NbTaMo2 (Fm-3m)

NbTaMo2 was built from NbWMo2 (Fm-3m; itself made from TiWMo2 by substitution) by replacing W by Ta.

PBEsol: plane-wave DFT (Quantum ESPRESSO), gave the structure
PET-OMat-S: machine-learned potential, relaxed for itself
PBE: plane-wave DFT (GPAW), relaxed for itself

Computing times, on virtual CPUs of a shared server
Method | k-points | One run
PBEsol (Quantum ESPRESSO) | 10×10×10 | not given
PBE (GPAW) | 10×10×10 | 55 s on 2 CPUs
r2SCAN (GPAW) | 10×10×10 | 2.3 min on 2 CPUs
PET-OMat-S | n/a | under 1 s on 1 CPU
One run is the wall time to compute the 4-atom cell from scratch, at fixed geometry with those k-points, plus any analysis of its bands, orbitals and charges, which differs between methods.

The density of states is a broadened average over interpolated bands, and can be 20% or more from the value at the Fermi level itself. The Fermi velocity is from interpolated bands, which at times puts it 10 to 20% too low.

data_NbTaMo2
_symmetry_space_group_name_H-M 'Fm-3m'
_symmetry_Int_Tables_number 225
_cell_length_a 6.385
_cell_length_b 6.385
_cell_length_c 6.385
_cell_angle_alpha 90
_cell_angle_beta 90
_cell_angle_gamma 90
loop_
_atom_site_label
_atom_site_fract_x
_atom_site_fract_y
_atom_site_fract_z
Nb1 0 0 0.5
Mo1 0.25 0.25 0.25
Ta1 0 0 0

Property | PBEsol | PET-OMat-S | PBE
Formation energy (eV/atom) | −0.158 | −0.136 | −0.155
Volume per atom (Å³) | 16.27 | 16.90 | 16.81
Bulk modulus (GPa) | n/a | 217 | n/a
Density of states at E_F (states/eV per atom) | 0.59 | n/a | 0.62
Highest phonon at Γ (cm⁻¹) | 250 | 241 | 238
Mean Fermi velocity (10⁵ m/s) | 8.0 | n/a | 7.6

It has no band gap in PBEsol.

At 0 K, PBEsol finds no imaginary vibration at the zone centre.